Hf2ZrCr2N5 (R3m)

The starting structure is that of HfN (Fm-3m), with 2/5 of the Hf replaced by Cr and 1/5 of the Hf replaced by Zr in one ordered arrangement.

The geometry is from PBEsol (VASP, 520 eV cutoff) under symmetry constraints. Single-point runs followed with TPSS (VASP) and LDA (Quantum ESPRESSO). Values from the machine-learned potential MACE-MPA-0 follow a separate relaxation.

Computing times, on virtual CPUs of a shared Intel Xeon server
Method | k-points | One run
PBEsol (VASP) | 11×11×11 | not given
LDA (Quantum ESPRESSO) | 11×11×11 | 7.4 min on 12 CPUs
TPSS (VASP) | 11×11×11 | not given
MACE-MPA-0 | n/a | under 1 s on 1 CPU
One run is the wall time to compute the 10-atom cell from scratch, at fixed geometry with those k-points, plus any analysis of its bands, orbitals and charges, which differs between methods.

The density of states is a broadened average over interpolated bands, and can be 20% or more from the value at the Fermi level itself. The spins were started parallel, and another order may lie lower. The k-mesh alone can make changes of about 3% in the density of states, so its trend here is hardly resolved.

The crystal is trigonal (R3m). Its primitive cell in extended XYZ format, in Å:
10
Lattice="1.5581 -2.6987 0 1.5581 2.6987 0 -1.5581 -0.8996 12.2552" pbc="T T T"
N 1.558 -0.9 1.464
N 0 0 3.645
N 1.558 0.9 5.806
N 1.558 -0.9 8.521
N 0 0 11.148
Cr 1.558 0.9 2.551
Cr 1.558 -0.9 4.841
Zr 0 0 7.136
Hf 0 0 0.219
Hf 0 -1.799 9.817

Property | Method and value
Formation energy (eV/atom) | PBEsol gives −1.357, MACE-MPA-0 gives −1.227
Spin moment per atom (μB) | PBEsol gives 0.47, TPSS gives 0.48, LDA gives 0.43
Volume per atom (Å³) | PBEsol gives 10.31, MACE-MPA-0 gives 10.60
Bulk modulus (GPa) | MACE-MPA-0 gives 227
Density of states at E_F (states/eV per atom) | PBEsol gives 0.32, TPSS gives 0.25, LDA gives 0.43

It has no band gap in PBEsol, and the states at the Fermi level are mainly Cr d and Hf d.

At 0 K, MACE-MPA-0 finds no imaginary vibration in a supercell of 40 atoms.